Computed properties of BaCaBiBr (R-3m)

This crystal was derived from BaCaSbBr (R-3m) by replacing Sb by Bi.

Structure relaxed by r2SCAN in the program VASP. Also run on that structure: the hybrid HSE06 (VASP). Relaxed separately: PBEsol (VASP) and the machine-learned potential SevenNet-0.

Computing times, on virtual CPUs of a shared Intel Xeon server
Method | k-points | One run
r2SCAN (VASP) | 5×5×5 | 4.4 min on 2 CPUs
PBEsol (VASP) | 5×5×5 | 5 min on 1 CPU
LAK (VASP) | 5×5×5 | 5.2 min on 8 CPUs
DD-r2SCANH (VASP) | 3×3×3 | 4.1 min on 16 CPUs
HSE06 (VASP) | 3×3×3 | 5.2 min on 16 CPUs
SevenNet-0 | n/a | under 1 s on 1 CPU
One run is the wall time to compute the 8-atom cell from scratch, at fixed geometry with those k-points, plus any analysis of its bands, orbitals and charges, which differs between methods. One run of DD-r2SCANH (VASP) leaves out the run for its permittivity. Semilocal runs correct the energies, forces and stresses of HSE06 (VASP) for a coarse k-mesh, and a single run's time leaves them out.

Spin-orbit coupling is left out of the properties listed below, though the crystal holds Bi. The formation energy's elemental references include the Br2 molecule. The HSE06 k-mesh is coarse, which can put its gap about 0.05 eV off.

Property | r2SCAN | HSE06 | PBEsol | SevenNet-0
Band gap (eV) | 2.20 | 2.46 | 1.84 | n/a
Formation energy (eV/atom) | −1.712 | n/a | −1.486 | −1.439
Volume per atom (Å³) | 39.85 | n/a | 38.19 | 40.64
Mean static permittivity | n/a | n/a | 11.4 | n/a
Bulk modulus (GPa) | 28 | n/a | 29 | 27
Harmonic-mean electron mass (m_e) | 0.671 | n/a | 0.638 | n/a
Harmonic-mean hole mass (m_e) | n/a | 1.91 | 1.99 | n/a

In r2SCAN the gap is indirect; the valence edge is mainly Bi p; the conduction edge is mainly Ca d and Ba d. Local-orbital PBEsol in the program SIESTA disagrees on the harmonic-mean electron mass, giving 0.204 m_e. LAK in the program VASP disagrees on the harmonic-mean electron mass, giving 0.219 m_e.

At 0 K, PBEsol finds no imaginary vibration at the zone centre.

The crystal is trigonal (R-3m). Its primitive cell in fractional coordinates:
a, b, c = 5.305, 5.305, 13.435 Å; α, β, γ = 90°, 101.39°, 120°
Ca 0.6071 0.3035 0.9106
Ca 0.3929 0.6965 0.0894
Br 0.3909 0.1954 0.5863
Br 0.6091 0.8046 0.4137
Bi 0.7743 0.3872 0.1615
Bi 0.2257 0.6128 0.8385
Ba 0.2165 0.1082 0.3247
Ba 0.7835 0.8918 0.6753